Relaxed structures: Ga6P3As2Sb

In Ga6P3As2Sb, every Ga atom was replaced by Al or In. Each began in the structure of Ga6P3As2Sb, and the atoms and the lattice relaxed within its symmetry.

Ga6P3As2Sb (Pmm2), relaxed in PBEsol:
{"group": "Pmm2", "cell": {"a": 3.976, "b": 3.976, "c": 16.865}, "sites": [["As", "1b", 0, 0.5, 0.0873], ["As", "1c", 0.5, 0, 0.919], ["Ga", "1a", 0, 0, 0.0032], ["Ga", "1a", 0, 0, 0.328], ["Ga", "1a", 0, 0, 0.6782], ["Ga", "1d", 0.5, 0.5, 0.1716], ["Ga", "1d", 0.5, 0.5, 0.4843], ["Ga", "1d", 0.5, 0.5, 0.8348], ["P", "1b", 0, 0.5, 0.4063], ["P", "1b", 0, 0.5, 0.7563], ["P", "1c", 0.5, 0, 0.2498], ["Sb", "1c", 0.5, 0, 0.5812]]}

Ga6P3As2Sb (Pmm2), relaxed in r2SCAN+D3(BJ):
{"group": "Pmm2", "cell": {"a": 3.966, "b": 3.966, "c": 16.829}, "sites": [["As", "1b", 0, 0.5, 0.0872], ["As", "1c", 0.5, 0, 0.9191], ["Ga", "1a", 0, 0, 0.0032], ["Ga", "1a", 0, 0, 0.3278], ["Ga", "1a", 0, 0, 0.6783], ["Ga", "1d", 0.5, 0.5, 0.1713], ["Ga", "1d", 0.5, 0.5, 0.4844], ["Ga", "1d", 0.5, 0.5, 0.835], ["P", "1b", 0, 0.5, 0.4062], ["P", "1b", 0, 0.5, 0.7566], ["P", "1c", 0.5, 0, 0.2495], ["Sb", "1c", 0.5, 0, 0.5813]]}

Ga6P3As2Sb (Pmm2), relaxed in HSEsol:
{"group": "Pmm2", "cell": {"a": 3.958, "b": 3.958, "c": 16.801}, "sites": [["As", "1b", 0, 0.5, 0.081], ["As", "1c", 0.5, 0, 0.9129], ["Ga", "1a", 0, 0, 0.322], ["Ga", "1a", 0, 0, 0.672], ["Ga", "1a", 0, 0, 0.9969], ["Ga", "1d", 0.5, 0.5, 0.1651], ["Ga", "1d", 0.5, 0.5, 0.5153], ["Ga", "1d", 0.5, 0.5, 0.8287], ["P", "1b", 0, 0.5, 0.7504], ["P", "1c", 0.5, 0, 0.2437], ["P", "1c", 0.5, 0, 0.5935], ["Sb", "1b", 0, 0.5, 0.4186]]}

Al6P3As2Sb (Pmm2), relaxed in PBEsol (doubtful: two programs disagree under PBEsol):
{"group": "Pmm2", "cell": {"a": 3.996, "b": 3.996, "c": 16.933}, "sites": [["Al", "1a", 0, 0, 0.0034], ["Al", "1a", 0, 0, 0.3273], ["Al", "1a", 0, 0, 0.6791], ["Al", "1d", 0.5, 0.5, 0.1714], ["Al", "1d", 0.5, 0.5, 0.4834], ["Al", "1d", 0.5, 0.5, 0.8355], ["As", "1b", 0, 0.5, 0.0874], ["As", "1c", 0.5, 0, 0.9194], ["P", "1b", 0, 0.5, 0.4052], ["P", "1b", 0, 0.5, 0.7573], ["P", "1c", 0.5, 0, 0.2494], ["Sb", "1c", 0.5, 0, 0.5812]]}

Al6P3As2Sb (Pmm2), relaxed in HSEsol:
{"group": "Pmm2", "cell": {"a": 3.98, "b": 3.98, "c": 16.871}, "sites": [["Al", "1a", 0, 0, 0.0033], ["Al", "1a", 0, 0, 0.3273], ["Al", "1a", 0, 0, 0.6789], ["Al", "1d", 0.5, 0.5, 0.1711], ["Al", "1d", 0.5, 0.5, 0.4838], ["Al", "1d", 0.5, 0.5, 0.8356], ["As", "1b", 0, 0.5, 0.0872], ["As", "1c", 0.5, 0, 0.9194], ["P", "1b", 0, 0.5, 0.4054], ["P", "1b", 0, 0.5, 0.7573], ["P", "1c", 0.5, 0, 0.2493], ["Sb", "1c", 0.5, 0, 0.5813]]}

In6P3As2Sb (Pmm2), relaxed in PBEsol:
{"group": "Pmm2", "cell": {"a": 4.283, "b": 4.284, "c": 18.143}, "sites": [["As", "1b", 0, 0.5, 0.0872], ["As", "1c", 0.5, 0, 0.919], ["In", "1a", 0, 0, 0.0032], ["In", "1a", 0, 0, 0.328], ["In", "1a", 0, 0, 0.6776], ["In", "1d", 0.5, 0.5, 0.1713], ["In", "1d", 0.5, 0.5, 0.485], ["In", "1d", 0.5, 0.5, 0.8349], ["P", "1b", 0, 0.5, 0.4065], ["P", "1b", 0, 0.5, 0.7562], ["P", "1c", 0.5, 0, 0.2498], ["Sb", "1c", 0.5, 0, 0.5813]]}

In6P3As2Sb (Pmm2), relaxed in r2SCAN+D3(BJ):
{"group": "Pmm2", "cell": {"a": 4.283, "b": 4.283, "c": 18.128}, "sites": [["As", "1b", 0, 0.5, 0.0871], ["As", "1c", 0.5, 0, 0.9191], ["In", "1a", 0, 0, 0.0031], ["In", "1a", 0, 0, 0.3279], ["In", "1a", 0, 0, 0.6776], ["In", "1d", 0.5, 0.5, 0.1711], ["In", "1d", 0.5, 0.5, 0.4852], ["In", "1d", 0.5, 0.5, 0.8352], ["P", "1b", 0, 0.5, 0.4064], ["P", "1b", 0, 0.5, 0.7564], ["P", "1c", 0.5, 0, 0.2495], ["Sb", "1c", 0.5, 0, 0.5814]]}

In6P3As2Sb (Pmm2), relaxed in HSEsol:
{"group": "Pmm2", "cell": {"a": 4.256, "b": 4.256, "c": 18.049}, "sites": [["As", "1b", 0, 0.5, 0.087], ["As", "1c", 0.5, 0, 0.919], ["In", "1a", 0, 0, 0.003], ["In", "1a", 0, 0, 0.3281], ["In", "1a", 0, 0, 0.6773], ["In", "1d", 0.5, 0.5, 0.1711], ["In", "1d", 0.5, 0.5, 0.4855], ["In", "1d", 0.5, 0.5, 0.835], ["P", "1b", 0, 0.5, 0.4067], ["P", "1b", 0, 0.5, 0.7562], ["P", "1c", 0.5, 0, 0.2496], ["Sb", "1c", 0.5, 0, 0.5814]]}

Al6P3As2Sb (Pmm2), held on the lattice of Ga6P3As2Sb, relaxed in r2SCAN:
{"group": "Pmm2", "cell": {"a": 3.985, "b": 3.985, "c": 16.911}, "sites": [["Al", "1a", 0, 0, 0.0034], ["Al", "1a", 0, 0, 0.3272], ["Al", "1a", 0, 0, 0.6791], ["Al", "1d", 0.5, 0.5, 0.171], ["Al", "1d", 0.5, 0.5, 0.4836], ["Al", "1d", 0.5, 0.5, 0.8358], ["As", "1b", 0, 0.5, 0.0872], ["As", "1c", 0.5, 0, 0.9196], ["P", "1b", 0, 0.5, 0.4053], ["P", "1b", 0, 0.5, 0.7575], ["P", "1c", 0.5, 0, 0.2491], ["Sb", "1c", 0.5, 0, 0.5814]]}

Al6P3As2Sb (Pmm2), held on the lattice of Ga6P3As2Sb, relaxed in PBEsol:
{"group": "Pmm2", "cell": {"a": 3.976, "b": 3.976, "c": 16.865}, "sites": [["Al", "1a", 0, 0, 0.0034], ["Al", "1a", 0, 0, 0.3273], ["Al", "1a", 0, 0, 0.6791], ["Al", "1d", 0.5, 0.5, 0.1714], ["Al", "1d", 0.5, 0.5, 0.4834], ["Al", "1d", 0.5, 0.5, 0.8355], ["As", "1b", 0, 0.5, 0.0874], ["As", "1c", 0.5, 0, 0.9194], ["P", "1b", 0, 0.5, 0.4052], ["P", "1b", 0, 0.5, 0.7573], ["P", "1c", 0.5, 0, 0.2494], ["Sb", "1c", 0.5, 0, 0.5812]]}

Al6P3As2Sb (Pmm2), held on the lattice of Ga6P3As2Sb, relaxed in HSEsol:
{"group": "Pmm2", "cell": {"a": 3.958, "b": 3.958, "c": 16.802}, "sites": [["Al", "1a", 0, 0, 0.0033], ["Al", "1a", 0, 0, 0.3273], ["Al", "1a", 0, 0, 0.6789], ["Al", "1d", 0.5, 0.5, 0.1711], ["Al", "1d", 0.5, 0.5, 0.4837], ["Al", "1d", 0.5, 0.5, 0.8356], ["As", "1b", 0, 0.5, 0.0872], ["As", "1c", 0.5, 0, 0.9194], ["P", "1b", 0, 0.5, 0.4054], ["P", "1b", 0, 0.5, 0.7573], ["P", "1c", 0.5, 0, 0.2493], ["Sb", "1c", 0.5, 0, 0.5813]]}
